Crystal record: CuScNCl (R3m)

CuScNCl was modelled from CuAlNCl (R3m; itself made from CdS by substitution) by replacing Al by Sc.

How was it computed?
PBE+D3(BJ): plane-wave DFT (VASP), gave the structure

Computing times, on virtual CPUs of a shared server
Method | k-points | One run
PBE+D3(BJ) (VASP) | 12×12×12 | 1.9 min on 1 CPU
r2SCAN (VASP) | 12×12×12 | 7.9 min on 2 CPUs
One run is the wall time to compute the 4-atom cell from scratch, at fixed geometry with those k-points, plus any analysis of its bands, orbitals and charges, which differs between methods.

A machine-learned potential finds that this structure, once disturbed, distorts and gains at least 571 meV per atom. The density of states is a broadened average over interpolated bands, and can be 20% or more from the value at the Fermi level itself. The Fermi velocity is from interpolated bands, which at times puts it 10 to 20% too low.

Where are the atoms?
The crystal is trigonal (R3m). Its primitive cell in POSCAR format:
CuScNCl
1.0
-3.4483 0 0
1.7242 -2.9863 0
1.7242 0.9954 6.3388
N Sc Cl Cu
1 1 1 1
Direct
0.7342 0.3671 0.1012
0.9362 0.4681 0.4043
0.7719 0.886 0.6579
0.0577 0.0288 0.0865

What does the calculation predict?
Formation energy (eV/atom): PBE+D3(BJ) gives −0.619
Volume per atom (Å³): PBE+D3(BJ) gives 16.32
Density of states at E_F (states/eV per atom): PBE+D3(BJ) gives 0.53
Mean Fermi velocity (10⁵ m/s): PBE+D3(BJ) gives 2.7

It has no band gap in PBE+D3(BJ), and the states at the Fermi level are mainly Sc d and Cu d. Local-orbital LDA in the program CP2K disagrees on the formation energy, giving −0.867 eV/atom.